Relaxed structures: SrAl4O7

In SrAl4O7, one Al atom in 8 (site 1 of 2) was replaced by Mn, Ni or Au. All runs used one cell of 24 atoms, in which the atoms and the lattice relaxed.

Mn substituting for Al (site 1 of 2) in SrAl4O7 (C2/c), 1 in 8, spin-polarized, relaxed in HSE06:
24
Lattice="1.6763 -0.0345 -5.2299 -6.5814 -4.4823 0.0758 -6.7006 4.655 0.0995" pbc="T T T"
O -10.088 -0.234 -4.861
O -2.503 0.661 -4.834
O -3.327 -2.211 -4.361
Al -0.891 0.798 -4.204
Mn -3.964 -0.516 -4.016
Sr -5.473 3.01 -3.854
Al -6.997 -0.489 -3.79
O -5.516 0.418 -3.46
Al -9.812 0.887 -3.533
O -6.97 -2.158 -3.42
O -0.682 -0.325 -2.86
O -8.195 0.445 -2.89
O -10.919 0.494 -2.244
O -3.501 -0.507 -2.145
O -4.475 2.306 -1.739
Al -1.799 -0.785 -1.596
Al -4.672 0.628 -1.335
Sr -6.118 -2.905 -1.242
Al -7.837 0.646 -1.16
Al -10.692 -0.661 -0.931
O -6.264 -0.138 -0.797
O -8.064 2.312 -0.829
O -9.034 -0.343 -0.297
O -1.477 0.323 -0.256

Mn substituting for Al (site 1 of 2) in SrAl4O7 (C2/c), 1 in 8, spin-polarized, relaxed in PBEsol:
24
Lattice="1.6823 -0.033 -5.2107 -6.5804 -4.4821 0.0847 -6.7048 4.6623 0.1041" pbc="T T T"
O -10.111 -0.223 -4.824
O -2.509 0.656 -4.842
O -3.299 -2.194 -4.362
Al -0.892 0.797 -4.199
Mn -3.959 -0.513 -4.017
Sr -5.467 3.037 -3.832
Al -6.981 -0.491 -3.742
Al -9.815 0.91 -3.502
O -6.978 -2.165 -3.372
O -5.5 0.434 -3.386
O -0.655 -0.343 -2.862
O -8.193 0.46 -2.864
O -3.489 -0.523 -2.159
O -10.932 0.526 -2.211
O -4.474 2.319 -1.744
Al -1.788 -0.79 -1.599
Al -4.693 0.622 -1.384
Sr -6.121 -2.905 -1.222
Al -7.843 0.651 -1.131
Al -10.701 -0.652 -0.905
O -6.277 -0.163 -0.776
O -8.059 2.322 -0.792
O -9.039 -0.343 -0.268
O -1.461 0.338 -0.266

Mn substituting for Al (site 1 of 2) in SrAl4O7 (C2/c), 1 in 8, spin-polarized, relaxed in r2SCAN:
24
Lattice="1.6639 -0.0376 -5.2355 -6.5549 -4.465 0.0661 -6.6918 4.6638 0.0893" pbc="T T T"
O -10.079 -0.206 -4.885
O -2.516 0.681 -4.837
O -3.279 -2.19 -4.375
Al -0.898 0.799 -4.211
Mn -3.961 -0.516 -4.018
Sr -5.476 3.013 -3.868
Al -6.978 -0.476 -3.815
Al -9.789 0.91 -3.554
O -5.504 0.44 -3.475
O -6.94 -2.143 -3.438
O -0.687 -0.327 -2.869
O -8.176 0.456 -2.913
O -10.897 0.525 -2.262
O -3.506 -0.518 -2.135
O -4.47 2.312 -1.749
Al -1.798 -0.787 -1.6
Sr -6.094 -2.869 -1.25
Al -4.666 0.636 -1.337
Al -7.819 0.654 -1.183
Al -10.671 -0.635 -0.949
O -6.253 -0.14 -0.817
O -8.047 2.319 -0.845
O -9.014 -0.332 -0.315
O -1.477 0.327 -0.263

Mn substituting for Al (site 1 of 2) in SrAl4O7 (C2/c), 1 in 8, spin-polarized, relaxed in r2SCAN+rVV10:
24
Lattice="1.6512 -0.0422 -5.2263 -6.5186 -4.4392 0.0575 -6.6707 4.6604 0.0838" pbc="T T T"
O -10.05 -0.188 -4.888
O -2.52 0.701 -4.826
O -3.236 -2.169 -4.381
Al -0.9 0.799 -4.204
Mn -3.948 -0.513 -4.014
Sr -5.468 3.009 -3.867
Al -6.95 -0.464 -3.819
Al -9.75 0.929 -3.561
O -5.48 0.455 -3.48
O -6.894 -2.126 -3.435
O -0.688 -0.333 -2.87
O -8.143 0.47 -2.919
O -10.858 0.553 -2.268
O -3.503 -0.529 -2.127
O -4.455 2.311 -1.759
Al -1.794 -0.788 -1.598
Sr -6.06 -2.84 -1.253
Al -4.648 0.64 -1.337
Al -7.785 0.66 -1.19
Al -10.632 -0.614 -0.961
O -6.228 -0.143 -0.824
O -8.017 2.321 -0.845
O -8.977 -0.327 -0.325
O -1.473 0.333 -0.268

Ni substituting for Al (site 1 of 2) in SrAl4O7 (C2/c), 1 in 8, spin-polarized, relaxed in HSE06:
24
Lattice="1.5864 0.0009 -5.3208 -6.572 -4.5217 -0.0015 -6.5873 4.5441 -0.0072" pbc="T T T"
O -10.062 -0.34 -5.077
O -2.598 0.577 -4.868
O -3.587 -2.229 -4.456
Al -0.94 0.79 -4.243
Al -6.989 -0.538 -4.063
Ni -3.829 -0.523 -4.009
Sr -5.406 2.857 -4.007
O -5.458 0.295 -3.899
Al -9.813 0.771 -3.74
O -7.107 -2.181 -3.58
O -8.152 0.466 -3.146
O -0.711 -0.328 -2.908
O -10.874 0.36 -2.421
O -3.444 -0.508 -2.123
O -4.426 2.209 -1.788
Al -1.763 -0.78 -1.582
Sr -6.168 -2.827 -1.35
Al -7.759 0.559 -1.384
Al -4.616 0.561 -1.308
O -6.194 -0.204 -1.229
Al -10.616 -0.774 -1.099
O -7.951 2.207 -0.93
O -8.943 -0.468 -0.504
O -1.47 0.33 -0.241

Ni substituting for Al (site 1 of 2) in SrAl4O7 (C2/c), 1 in 8, spin-polarized, relaxed in PBEsol:
24
Lattice="1.64 0.0022 -5.2562 -6.5799 -4.5106 0.0633 -6.635 4.5909 0.0438" pbc="T T T"
O -10.075 -0.289 -4.905
O -2.555 0.592 -4.908
O -3.541 -2.215 -4.39
Al -0.923 0.8 -4.216
Ni -3.842 -0.466 -4.108
Al -6.962 -0.505 -3.857
Sr -5.407 2.971 -3.899
Al -9.815 0.847 -3.581
O -5.431 0.339 -3.5
O -7.107 -2.165 -3.434
O -8.153 0.51 -2.992
O -0.662 -0.33 -2.878
O -10.896 0.429 -2.274
O -3.424 -0.55 -2.14
O -4.428 2.254 -1.766
Al -1.762 -0.781 -1.577
Al -4.679 0.544 -1.49
Sr -6.162 -2.871 -1.276
Al -7.797 0.609 -1.239
Al -10.644 -0.736 -0.964
O -6.248 -0.206 -0.987
O -7.97 2.267 -0.814
O -8.972 -0.407 -0.352
O -1.445 0.349 -0.24

Ni substituting for Al (site 1 of 2) in SrAl4O7 (C2/c), 1 in 8, spin-polarized, relaxed in r2SCAN:
24
Lattice="1.6075 -0.0002 -5.2905 -6.568 -4.5158 0.0247 -6.6035 4.5676 0.0151" pbc="T T T"
O -10.052 -0.313 -5.007
O -2.574 0.602 -4.88
O -3.546 -2.223 -4.426
Al -0.929 0.794 -4.228
Ni -3.843 -0.489 -4.077
Al -6.975 -0.524 -3.984
Sr -5.405 2.901 -3.964
O -5.458 0.315 -3.686
Al -9.802 0.805 -3.674
O -7.094 -2.171 -3.525
O -8.144 0.478 -3.08
O -0.695 -0.328 -2.893
O -10.87 0.389 -2.364
O -3.441 -0.53 -2.129
O -4.42 2.228 -1.778
Al -1.771 -0.782 -1.584
Al -4.632 0.555 -1.381
Sr -6.154 -2.842 -1.32
Al -7.768 0.582 -1.328
O -6.213 -0.194 -1.073
Al -10.617 -0.755 -1.047
O -7.96 2.231 -0.891
O -8.945 -0.441 -0.447
O -1.462 0.332 -0.242

Ni substituting for Al (site 1 of 2) in SrAl4O7 (C2/c), 1 in 8, spin-polarized, relaxed in r2SCAN+rVV10:
24
Lattice="1.6103 -0.0006 -5.2657 -6.5484 -4.499 0.0337 -6.5945 4.5662 0.0217" pbc="T T T"
O -10.027 -0.304 -4.966
O -2.566 0.609 -4.88
O -3.523 -2.209 -4.409
Al -0.928 0.796 -4.217
Ni -3.833 -0.476 -4.083
Al -6.95 -0.512 -3.938
Sr -5.392 2.914 -3.937
O -5.433 0.322 -3.595
Al -9.775 0.823 -3.643
O -7.079 -2.158 -3.489
O -8.119 0.497 -3.05
O -0.688 -0.332 -2.887
O -10.842 0.409 -2.334
O -3.429 -0.546 -2.127
O -4.402 2.23 -1.778
Al -1.765 -0.781 -1.579
Al -4.637 0.548 -1.424
Sr -6.132 -2.837 -1.308
Al -7.755 0.592 -1.301
Al -10.59 -0.744 -1.024
O -6.208 -0.194 -1.025
O -7.942 2.238 -0.865
O -8.922 -0.428 -0.42
O -1.452 0.342 -0.245

Au substituting for Al (site 1 of 2) in SrAl4O7 (C2/c), 1 in 8, relaxed in HSE06:
24
Lattice="1.7147 -0.0525 -5.2498 -6.6 -4.431 0.1029 -6.7977 4.7179 0.1339" pbc="T T T"
O -10.147 -0.125 -4.858
O -2.424 0.909 -4.918
O -3.032 -2.193 -4.414
Al -0.869 0.821 -4.237
Au -4.16 -0.633 -3.957
Sr -5.557 3.098 -3.867
Al -7.056 -0.465 -3.742
Al -9.838 0.958 -3.504
O -6.897 -2.12 -3.381
O -5.638 0.556 -3.357
O -0.727 -0.306 -2.879
O -8.27 0.414 -2.824
O -10.971 0.62 -2.217
O -3.62 -0.584 -2.03
O -4.567 2.394 -1.799
Al -1.822 -0.79 -1.607
Al -4.722 0.733 -1.288
Sr -6.087 -2.881 -1.225
Al -7.929 0.689 -1.11
Al -10.781 -0.563 -0.899
O -8.137 2.364 -0.836
O -6.337 -0.118 -0.726
O -1.481 0.303 -0.255
O -9.128 -0.271 -0.225

Au substituting for Al (site 1 of 2) in SrAl4O7 (C2/c), 1 in 8, relaxed in PBEsol:
24
Lattice="1.7107 -0.0512 -5.2462 -6.5842 -4.4346 0.1041 -6.7847 4.7264 0.1317" pbc="T T T"
O -2.437 0.912 -4.932
O -10.152 -0.12 -4.848
O -3.005 -2.19 -4.441
Al -0.873 0.821 -4.245
Au -4.145 -0.637 -3.964
Sr -5.548 3.121 -3.864
Al -7.028 -0.469 -3.723
Al -9.828 0.976 -3.496
O -6.892 -2.131 -3.357
O -5.614 0.572 -3.319
O -0.706 -0.324 -2.892
O -8.255 0.426 -2.82
O -10.965 0.647 -2.203
O -3.608 -0.605 -2.024
O -4.549 2.41 -1.819
Al -1.807 -0.795 -1.611
Al -4.723 0.735 -1.326
Sr -6.079 -2.877 -1.217
Al -7.914 0.693 -1.101
Al -10.766 -0.556 -0.89
O -8.104 2.374 -0.813
O -6.327 -0.142 -0.743
O -1.462 0.317 -0.266
O -9.11 -0.271 -0.211

Au substituting for Al (site 1 of 2) in SrAl4O7 (C2/c), 1 in 8, relaxed in r2SCAN:
24
Lattice="1.7028 -0.05 -5.2551 -6.5794 -4.4244 0.0968 -6.7855 4.724 0.1203" pbc="T T T"
O -10.14 -0.11 -4.88
O -2.437 0.925 -4.927
O -2.991 -2.187 -4.427
Al -0.879 0.824 -4.246
Au -4.15 -0.636 -3.964
Sr -5.558 3.102 -3.883
Al -7.043 -0.459 -3.763
Al -9.822 0.97 -3.523
O -6.884 -2.113 -3.395
O -5.635 0.567 -3.359
O -0.73 -0.307 -2.89
O -8.259 0.417 -2.844
O -10.954 0.643 -2.233
O -3.615 -0.588 -2.015
O -4.55 2.402 -1.815
Al -1.816 -0.79 -1.61
Al -4.716 0.742 -1.301
Sr -6.071 -2.851 -1.229
Al -7.912 0.693 -1.131
Al -10.76 -0.546 -0.917
O -8.114 2.369 -0.854
O -6.323 -0.116 -0.753
O -1.478 0.308 -0.26
O -9.107 -0.263 -0.239

Au substituting for Al (site 1 of 2) in SrAl4O7 (C2/c), 1 in 8, relaxed in r2SCAN+rVV10:
24
Lattice="1.6883 -0.0524 -5.2426 -6.5436 -4.4029 0.0877 -6.7584 4.7157 0.1123" pbc="T T T"
O -10.11 -0.099 -4.882
O -2.443 0.944 -4.915
O -2.955 -2.168 -4.426
Al -0.884 0.823 -4.238
Au -4.131 -0.633 -3.962
Sr -5.548 3.096 -3.881
Al -7.015 -0.455 -3.765
Al -9.782 0.983 -3.529
O -6.845 -2.103 -3.39
O -5.611 0.572 -3.36
O -0.729 -0.314 -2.891
O -8.226 0.423 -2.849
O -10.913 0.664 -2.238
O -3.606 -0.596 -2.011
O -4.525 2.398 -1.83
Al -1.81 -0.791 -1.609
Al -4.694 0.745 -1.305
Sr -6.039 -2.825 -1.229
Al -7.874 0.694 -1.139
Al -10.716 -0.533 -0.929
O -8.075 2.367 -0.857
O -6.291 -0.12 -0.76
O -9.066 -0.263 -0.25
O -1.473 0.314 -0.267
